Relaxed structures: Sr2SnO4

In Sr2SnO4, one Sn atom in 4 was replaced by Si or Fe. All runs used one cell of 28 atoms, in which the atoms and the lattice relaxed.

Sr2SnO4 (P42/ncm), relaxed in HSE06 (our DFT code):
{"group": "P4_2/ncm", "origin": 2, "cell": {"a": 5.779, "c": 12.432}, "sites": [["O", "4a", 0.25, 0.75, 0], ["O", "4e", 0.25, 0.25, 0.0269], ["O", "8i", 0.0398, 0.0398, 0.8374], ["Sn", "4d", 0, 0, 0], ["Sr", "8i", 0.0134, 0.0134, 0.3532]]}

Sr2SnO4 (P42/ncm), relaxed in vdW-DF3-opt1 (Quantum ESPRESSO):
{"group": "P4_2/ncm", "origin": 2, "cell": {"a": 5.795, "c": 12.394}, "sites": [["O", "4a", 0.25, 0.75, 0], ["O", "4e", 0.25, 0.25, 0.03], ["O", "8i", 0.0427, 0.0427, 0.8358], ["Sn", "4d", 0, 0, 0], ["Sr", "8i", 0.0138, 0.0138, 0.3533]]}

Si substituting for Sn in Sr2SnO4 (P42/ncm), 1 in 4, relaxed in HSE06 (our DFT code):
{"group": "C2/m", "cell": {"a": 7.847, "b": 7.857, "c": 12.696, "beta": 90.0}, "sites": [["O", "4g", 0, 0.2349, 0], ["O", "4h", 0, 0.3032, 0.5], ["O", "4i", 0, 0.5, 0.8417], ["O", "4i", 0.0001, 0, 0.8576], ["O", "4i", 0.1954, 0, 0.5002], ["O", "4i", 0.2347, 0, 0], ["O", "8j", 0.2499, 0.2496, 0.3347], ["Si", "2a", 0, 0, 0], ["Sn", "2b", 0, 0.5, 0], ["Sn", "4f", 0.25, 0.25, 0.5], ["Sr", "4i", 0, 0.5, 0.6531], ["Sr", "4i", 0.0003, 0, 0.3415], ["Sr", "8j", 0.25, 0.2501, 0.8599]]}

Si substituting for Sn in Sr2SnO4 (P42/ncm), 1 in 4, relaxed in PBEsol (our DFT code):
{"group": "C2/m", "cell": {"a": 7.838, "b": 7.848, "c": 12.667, "beta": 90.02}, "sites": [["O", "4g", 0, 0.2344, 0], ["O", "4h", 0, 0.3075, 0.5], ["O", "4i", 0.0003, 0, 0.8563], ["O", "4i", 0.0005, 0.5, 0.1593], ["O", "4i", 0.191, 0, 0.5006], ["O", "4i", 0.2344, 0, 0.0002], ["O", "8j", 0.2498, 0.2491, 0.3333], ["Si", "2a", 0, 0, 0], ["Sn", "2b", 0, 0.5, 0], ["Sn", "4f", 0.25, 0.25, 0.5], ["Sr", "4i", 0.0001, 0.5, 0.6536], ["Sr", "4i", 0.0007, 0, 0.3406], ["Sr", "8j", 0.2499, 0.2499, 0.8598]]}

Si substituting for Sn in Sr2SnO4 (P42/ncm), 1 in 4, relaxed in r2SCAN (our DFT code):
{"group": "C2/m", "cell": {"a": 7.851, "b": 7.861, "c": 12.739, "beta": 90.01}, "sites": [["O", "4g", 0, 0.2346, 0], ["O", "4h", 0, 0.3031, 0.5], ["O", "4i", 0.0002, 0, 0.1426], ["O", "4i", 0.0003, 0.5, 0.8416], ["O", "4i", 0.1955, 0, 0.5002], ["O", "4i", 0.2345, 0, 0.9998], ["O", "8j", 0.2499, 0.2498, 0.3345], ["Si", "2a", 0, 0, 0], ["Sn", "2b", 0, 0.5, 0], ["Sn", "4f", 0.25, 0.25, 0.5], ["Sr", "4i", 0, 0.5, 0.3469], ["Sr", "4i", 0.0002, 0, 0.3413], ["Sr", "8j", 0.25, 0.2499, 0.1403]]}

Si substituting for Sn in Sr2SnO4 (P42/ncm), 1 in 4, relaxed in vdW-DF3-opt1 (Quantum ESPRESSO):
{"group": "C2/m", "cell": {"a": 7.844, "b": 7.852, "c": 12.72, "beta": 90.01}, "sites": [["O", "4g", 0, 0.2343, 0], ["O", "4h", 0, 0.3087, 0.5], ["O", "4i", 0.0005, 0, 0.856], ["O", "4i", 0.0007, 0.5, 0.1593], ["O", "4i", 0.1898, 0, 0.5004], ["O", "4i", 0.2341, 0, 0.0004], ["O", "8j", 0.25, 0.2493, 0.3331], ["Si", "2a", 0, 0, 0], ["Sn", "2b", 0, 0.5, 0], ["Sn", "4f", 0.25, 0.25, 0.5], ["Sr", "4i", 0.0001, 0.5, 0.6538], ["Sr", "4i", 0.0005, 0, 0.3403], ["Sr", "8j", 0.2499, 0.2497, 0.8597]]}

Fe substituting for Sn in Sr2SnO4 (P42/ncm), 1 in 4, spin-polarized, relaxed in HSE06 (our DFT code):
{"group": "C2/m", "cell": {"a": 8.162, "b": 8.022, "c": 12.358, "beta": 90.08}, "sites": [["Fe", "2a", 0, 0, 0], ["O", "4g", 0, 0.238, 0], ["O", "4h", 0, 0.2471, 0.5], ["O", "4i", 0.026, 0, 0.1495], ["O", "4i", 0.0343, 0.5, 0.8369], ["O", "4i", 0.2472, 0.5, 0.0197], ["O", "4i", 0.2495, 0.5, 0.5272], ["O", "8j", 0.25, 0.2872, 0.3354], ["Sn", "2b", 0, 0.5, 0], ["Sn", "4f", 0.25, 0.25, 0.5], ["Sr", "4i", 0.0122, 0.5, 0.352], ["Sr", "4i", 0.0122, 0, 0.6508], ["Sr", "8j", 0.2496, 0.2402, 0.1407]]}

Fe substituting for Sn in Sr2SnO4 (P42/ncm), 1 in 4, spin-polarized, relaxed in PBEsol (our DFT code):
{"group": "C2/m", "cell": {"a": 8.185, "b": 8.013, "c": 12.275, "beta": 90.14}, "sites": [["Fe", "2a", 0, 0, 0], ["O", "4g", 0, 0.2362, 0], ["O", "4h", 0, 0.2439, 0.5], ["O", "4i", 0.0296, 0, 0.1502], ["O", "4i", 0.0393, 0.5, 0.8354], ["O", "4i", 0.2467, 0.5, 0.5317], ["O", "4i", 0.2468, 0.5, 0.0227], ["O", "8j", 0.2495, 0.2914, 0.334], ["Sn", "2b", 0, 0.5, 0], ["Sn", "4f", 0.25, 0.25, 0.5], ["Sr", "4i", 0.0125, 0, 0.6514], ["Sr", "4i", 0.014, 0.5, 0.3523], ["Sr", "8j", 0.2489, 0.2386, 0.1405]]}
